Relaxed structures: SnSi2C3

One point defect at a time was put into SnSi2C3: Sn-on-Si antisite; C-on-Sn antisite; C interstitial. The perfect cell has 30 atoms. Its lattice was held, and the atoms relaxed.

A neutral Sn-on-Si antisite in SnSi2C3 (I-4m2), 30-atom cell, relaxed in PBEsol (GPAW):
30
Lattice="6.464 -3.232 0 -3.232 -6.464 0 -1.616 4.848 -6.9102" pbc="T T T"
Si -3.292 -1.602 -5.852
Si 3.292 -1.63 -5.852
Si 3.21 1.561 -5.867
Si 0.022 1.671 -5.867
Sn 0 -1.616 -5.849
C 1.562 -4.853 -4.848
C -1.562 1.621 -4.848
C 1.616 1.616 -4.839
C -1.81 -1.608 -4.72
C 1.81 -1.624 -4.72
Sn 1.616 -6.464 -3.457
Sn 1.624 -3.27 -3.434
Sn -1.657 -3.249 -3.428
Sn -1.624 0.038 -3.434
Sn 1.657 0.017 -3.428
C -0.019 -3.213 -2.096
C 3.232 -3.232 -2.077
C 0.019 -0.019 -2.096
C 3.205 -6.481 -2.043
C 0.027 -6.447 -2.043
Si 3.236 -8.115 -1.073
Si -0.004 -4.813 -1.073
Si 3.247 -4.833 -1.074
Si 0 -1.616 -1.065
Si 3.217 -1.631 -1.074
C 1.609 -8.247 -0.099
C 1.623 -4.681 -0.099
C 4.85 -4.884 -0.006
C -1.616 -4.848 -0.004
C 1.614 -1.58 -0.006

A neutral C-on-Sn antisite in SnSi2C3 (I-4m2), 30-atom cell, relaxed in PBEsol (GPAW):
{"group": "I-4", "cell": {"a": 7.227, "c": 13.82}, "sites": [["C", "2b", 0, 0, 0.5], ["C", "2d", 0, 0.5, 0.75], ["C", "4e", 0, 0, 0.1511], ["C", "8g", 0.0803, 0.6583, 0.6704], ["C", "8g", 0.0921, 0.7033, 0.3495], ["C", "8g", 0.1065, 0.7023, 0.0027], ["Si", "4f", 0, 0.5, 0.0773], ["Si", "8g", 0.0898, 0.2059, 0.9191], ["Si", "8g", 0.1, 0.2068, 0.5805], ["Sn", "8g", 0.1145, 0.1976, 0.2496]]}

A neutral C interstitial in SnSi2C3 (I-4m2), 30-atom cell, spin-polarized, relaxed in PBEsol (GPAW):
31
Lattice="6.464 -3.232 0 -3.232 -6.464 0 -1.616 4.848 -6.9102" pbc="T T T"
C 0 -3.287 -6.905
C 0.035 -0.057 -6.883
C 3.232 -0.052 -6.897
C -3.232 -0.049 -6.905
C -0.035 3.184 -6.883
Si -3.529 -1.657 -5.904
Si 0.297 -1.679 -5.903
Si 3.332 -1.674 -5.846
Si 0 1.564 -5.825
Si 3.132 1.57 -5.846
C 1.416 -4.884 -4.817
C 1.816 -1.685 -4.817
C -1.566 1.549 -4.808
C 1.566 1.579 -4.808
C -2.296 -1.654 -4.587
C -0.936 -1.682 -4.587
Sn 1.619 -6.488 -3.455
Sn 1.613 -0.08 -3.454
Sn 1.616 -3.284 -3.433
Sn -1.604 -3.386 -3.321
Sn -1.628 0.05 -3.321
C 0 -6.516 -2.062
C 3.201 -6.518 -2.02
C 0.032 -3.313 -1.987
C 3.2 -3.255 -1.987
C 0.031 -0.051 -2.019
Si 3.232 -8.132 -1.029
Si 0.024 -4.944 -1.005
Si 3.245 -4.891 -1.032
Si -0.013 -1.677 -1.032
Si 3.208 -1.624 -1.005
